Relaxed structures: TaNbRu6

One point defect at a time was put into TaNbRu6: Ru vacancy (next to 4 Nb and 8 Ru); Ta vacancy; Ru-on-Ta antisite. The perfect cell has 32 atoms. Its lattice was held, and the atoms relaxed.

TaNbRu6 (P4/mmm), relaxed in LDA (VASP):
{"group": "P4/mmm", "cell": {"a": 3.833, "c": 7.665}, "sites": [["Nb", "1b", 0, 0, 0.5], ["Ru", "1c", 0.5, 0.5, 0], ["Ru", "1d", 0.5, 0.5, 0.5], ["Ru", "4i", 0, 0.5, 0.25], ["Ta", "1a", 0, 0, 0]]}

A neutral Ru vacancy (next to 4 Nb and 8 Ru) in TaNbRu6 (P4/mmm), 32-atom cell, relaxed in LDA (VASP):
{"group": "I4/mmm", "cell": {"a": 7.666, "c": 15.33}, "sites": [["Nb", "8h", 0.2466, 0.2466, 0.5], ["Ru", "2a", 0, 0, 0], ["Ru", "4c", 0, 0.5, 0], ["Ru", "4d", 0, 0.5, 0.25], ["Ru", "4e", 0, 0, 0.2487], ["Ru", "16n", 0, 0.2473, 0.3739], ["Ru", "16n", 0, 0.2497, 0.1233], ["Ta", "8f", 0.25, 0.25, 0.25]]}

A neutral Ta vacancy in TaNbRu6 (P4/mmm), 32-atom cell, relaxed in LDA (VASP):
{"group": "I4/mmm", "cell": {"a": 7.666, "c": 15.33}, "sites": [["Nb", "4d", 0, 0.5, 0.25], ["Nb", "4e", 0, 0, 0.2529], ["Ru", "8f", 0.25, 0.25, 0.25], ["Ru", "8h", 0.2406, 0.2406, 0], ["Ru", "16n", 0, 0.2423, 0.122], ["Ru", "16n", 0, 0.2491, 0.3754], ["Ta", "2b", 0, 0, 0.5], ["Ta", "4c", 0, 0.5, 0]]}

A neutral Ru-on-Ta antisite in TaNbRu6 (P4/mmm), 32-atom cell, relaxed in LDA (VASP):
{"group": "I4/mmm", "cell": {"a": 7.666, "c": 15.33}, "sites": [["Nb", "4d", 0, 0.5, 0.25], ["Nb", "4e", 0, 0, 0.254], ["Ru", "2a", 0, 0, 0], ["Ru", "8f", 0.25, 0.25, 0.25], ["Ru", "8h", 0.2451, 0.2451, 0], ["Ru", "16n", 0, 0.2435, 0.1229], ["Ru", "16n", 0, 0.2514, 0.3757], ["Ta", "2b", 0, 0, 0.5], ["Ta", "4c", 0, 0.5, 0]]}
